Relaxed structures: ScSbO4

One point defect at a time was put into ScSbO4: Sc vacancy; Sb vacancy; Sc-on-Sb antisite. The perfect cell has 24 atoms. Its lattice was held, and the atoms relaxed.

ScSbO4 (I41md), relaxed in r2SCAN (VASP):
{"group": "I4_1md", "cell": {"a": 6.68, "c": 6.397}, "sites": [["O", "8b", 0, 0.1927, 0.2258], ["O", "8b", 0, 0.194, 0.7568], ["Sb", "4a", 0, 0, 0.9827], ["Sc", "4a", 0, 0, 0.4999]]}

ScSbO4 (I41md), relaxed in PBEsol (Quantum ESPRESSO):
{"group": "I4_1md", "cell": {"a": 6.685, "c": 6.398}, "sites": [["O", "8b", 0, 0.1916, 0.2285], ["O", "8b", 0, 0.1947, 0.7541], ["Sb", "4a", 0, 0, 0.9821], ["Sc", "4a", 0, 0, 0.5004]]}

A neutral Sc vacancy in ScSbO4 (I41md), 24-atom cell, spin-polarized, relaxed in r2SCAN (VASP):
23
Lattice="0 0 6.3967 -6.6804 0 0 0 -6.6804 0" pbc="T T T"
O -6.672 -1.17 0.064
O -6.487 -5.241 0.246
O -2.024 -6.662 1.449
O -5.434 -3.396 1.532
O -4.599 -0.046 1.505
Sc -3.375 -3.389 1.574
O -1.33 -3.309 1.554
Sb -6.652 -0.02 1.611
O -0.046 -5.358 3.029
Sb -0.033 -3.374 3.046
O -0.015 -1.387 3.011
O -3.365 -4.664 3.221
O -3.374 -2.083 3.209
Sc -3.259 -0.033 3.167
O -1.34 -3.359 4.607
O -5.408 -3.347 4.606
Sb -3.378 -3.37 4.678
O -4.534 -0.029 4.838
O -2.124 -0.048 4.877
O -3.347 -4.656 6.243
Sc -0.053 -3.152 6.272
O -3.369 -2.087 6.253
Sb -3.346 -0.028 6.367

A neutral Sc vacancy in ScSbO4 (I41md), 24-atom cell, spin-polarized, relaxed in PBEsol (Quantum ESPRESSO):
23
Lattice="0 0 6.3979 -6.6848 0 0 0 -6.6848 0" pbc="T T T"
O -6.651 -1.181 0.059
O -6.486 -5.201 0.259
O -2.03 -6.656 1.462
O -5.433 -3.405 1.516
O -1.34 -3.32 1.537
O -4.585 -0.028 1.525
Sc -3.367 -3.41 1.573
Sb -6.648 -0.002 1.591
Sb -0.046 -3.39 3.042
O -0.003 -1.388 3.01
O -0.054 -5.383 3.072
O -3.369 -4.674 3.209
O -3.388 -2.084 3.183
Sc -3.246 -0.035 3.174
O -1.344 -3.351 4.621
O -5.427 -3.349 4.621
Sb -3.392 -3.37 4.674
O -4.544 -0.03 4.823
O -2.111 -0.057 4.868
O -3.351 -4.653 6.252
Sc -0.064 -3.149 6.272
O -3.38 -2.099 6.271
Sb -3.349 -0.033 6.358

A neutral Sb vacancy in ScSbO4 (I41md), 24-atom cell, spin-polarized, relaxed in r2SCAN (VASP):
23
Lattice="0 0 6.3967 -6.6804 0 0 0 -6.6804 0" pbc="T T T"
Sc -0.015 -3.338 0.095
O -4.5 -6.641 1.382
O -2.211 -0.034 1.382
Sc -3.355 -3.338 1.598
O -5.421 -3.598 1.713
O -1.289 -3.078 1.713
Sc -3.355 -6.678 3.113
O -0.31 -5.293 3.237
O -3.264 -4.622 3.244
Sb -0.015 -3.338 3.177
O -3.447 -2.053 3.244
O -6.4 -1.382 3.237
O -5.397 -3.388 4.721
Sb -3.355 -3.338 4.694
O -1.313 -3.287 4.721
Sc -0.015 -6.678 4.847
O -4.67 -6.589 4.784
O -2.04 -0.086 4.784
Sb -3.355 -6.678 6.217
O -3.294 -4.619 6.216
O -3.417 -2.057 6.216
O -0.319 -5.362 6.378
O -6.392 -1.313 6.378

A neutral Sb vacancy in ScSbO4 (I41md), 24-atom cell, spin-polarized, relaxed in PBEsol (Quantum ESPRESSO):
23
Lattice="0 0 6.3979 -6.6848 0 0 0 -6.6848 0" pbc="T T T"
Sc -0.015 -3.34 0.111
O -4.541 -6.669 1.39
O -2.174 -0.011 1.39
Sc -3.357 -3.34 1.616
O -5.402 -3.462 1.686
O -1.313 -3.218 1.686
Sc -3.357 -6.682 3.135
Sb -0.015 -3.34 3.199
O -0.108 -5.254 3.253
O -3.312 -4.634 3.253
O -3.403 -2.046 3.253
O -6.607 -1.425 3.253
Sc -0.015 -6.682 4.673
Sb -3.357 -3.34 4.727
O -4.66 -6.61 4.776
O -5.386 -3.383 4.798
O -1.329 -3.297 4.798
O -2.055 -0.07 4.776
Sb -3.357 -6.682 6.222
O -0.338 -5.379 6.286
O -3.333 -4.626 6.27
O -3.382 -2.054 6.27
O -6.377 -1.301 6.286

A neutral Sc-on-Sb antisite in ScSbO4 (I41md), 24-atom cell, spin-polarized, relaxed in r2SCAN (VASP):
24
Lattice="0 0 6.3967 -6.6804 0 0 0 -6.6804 0" pbc="T T T"
Sc 0 -3.34 0.015
O -4.62 0 1.377
O -2.061 0 1.377
O -5.396 -3.34 1.64
Sc -3.34 -3.34 1.591
O -1.285 -3.34 1.64
Sc 0 0 1.606
O 0 -5.302 3.149
Sb 0 -3.34 3.144
O 0 -1.378 3.149
Sc -3.34 0 3.124
O -3.34 -4.638 3.241
O -3.34 -2.042 3.241
O -5.366 -3.34 4.701
Sb -3.34 -3.34 4.699
O -1.314 -3.34 4.701
Sc 0 0 4.683
O -4.645 0 4.84
O -2.035 0 4.84
O -3.34 -4.629 6.241
O -3.34 -2.051 6.241
O 0 -5.38 6.346
O 0 -1.301 6.346
Sb -3.34 0 6.285

A neutral Sc-on-Sb antisite in ScSbO4 (I41md), 24-atom cell, spin-polarized, relaxed in PBEsol (Quantum ESPRESSO):
24
Lattice="0 0 6.3979 -6.6848 0 0 0 -6.6848 0" pbc="T T T"
Sc 0 -3.342 0.011
O -4.611 0 1.403
O -2.073 0 1.403
Sc 0 0 1.542
O -5.387 -3.342 1.639
Sc -3.342 -3.342 1.589
O -1.297 -3.342 1.639
Sb 0 -3.342 3.146
Sc -3.342 0 3.118
O 0 -5.32 3.153
O -3.342 -4.643 3.221
O -3.342 -2.041 3.221
O 0 -1.365 3.153
O -5.368 -3.342 4.71
Sb -3.342 -3.342 4.695
O -1.316 -3.342 4.71
O -4.636 0 4.808
O -2.049 0 4.808
Sc 0 0 4.753
O -3.342 -4.625 6.258
O -3.342 -2.06 6.258
Sb -3.342 0 6.287
O 0 -5.37 6.354
O 0 -1.315 6.354
